Hexagonal HgCoS2 from first principles

This crystal was modelled from AuCoS2 (P63/mmc) by replacing Au by Hg.

How was it computed?
Structure relaxed by r2SCAN in the program VASP. Relaxed separately: PBEsol (VASP) and the machine-learned potential MACE-MPA-0.

Computing times, on virtual CPUs of a shared Intel Xeon server
Method | k-points | One run
r2SCAN (VASP) | 13×13×3 | not given
r2SCAN (GPAW) | 13×13×3 | 2 min on 6 CPUs
PBEsol (VASP) | 13×13×3 | not given
MS2 (GPAW) | 13×13×3 | 3.1 min on 4 CPUs
HSE06 (VASP) | 7×7×2 | not given
MACE-MPA-0 | n/a | under 1 s on 1 CPU
PBEsol+DMFT (w2dynamics) | 12×12×2 | not given
One run is the wall time to compute the 8-atom cell from scratch, at fixed geometry with those k-points, plus any analysis of its bands, orbitals and charges, which differs between methods. DMFT's k-points and times are for primitive cells, which can have fewer atoms, and one run covers its bands and all the iterations of its loop.

A machine-learned potential finds that this structure, once disturbed, distorts and gains at least 8 meV per atom. The properties listed below are for a state with no moment on Co. The formation energy's elemental references include the S8 molecule. The density of states is a broadened average over interpolated bands, and can be 20% or more from the value at the Fermi level itself.

Where are the atoms?
The crystal is hexagonal (P63/mmc). Its primitive cell in POSCAR format:
HgCoS2
1.0
3.3721 0 0
-1.686 2.9203 0
0 0 14.9131
S Co Hg
4 2 2
Direct
0.3333 0.6667 0.0751
0.6667 0.3333 0.9249
0.6667 0.3333 0.5751
0.3333 0.6667 0.4249
0 0 0
0 0 0.5
0.3333 0.6667 0.25
0.6667 0.3333 0.75

What does the calculation predict?
Property | r2SCAN | PBEsol | MACE-MPA-0
Formation energy (eV/atom) | −0.307 | −0.341 | −0.237
Volume per atom (Å³) | 18.36 | 17.69 | 20.03
Bulk modulus (GPa) | n/a | n/a | 37
Density of states at E_F (states/eV per atom) | 0.55 | 0.50 | n/a

It has no band gap in r2SCAN, and the states at the Fermi level are mainly Co d and S p. Dynamical mean-field theory (PBEsol+DMFT in w2dynamics; U = 7.3 eV and J = 0.88 eV on Co d; a static U of 3 eV on S p) describes the paramagnet at 600 K. Such results depend on U and J, and some true Mott insulators stay metals. The paramagnet is a Fermi liquid. It has a mass enhancement of 1.2 and no large unscreened d moment.

What is known of its stability?
At 0 K, MACE-MPA-0 finds a vibration that is very soft or unstable.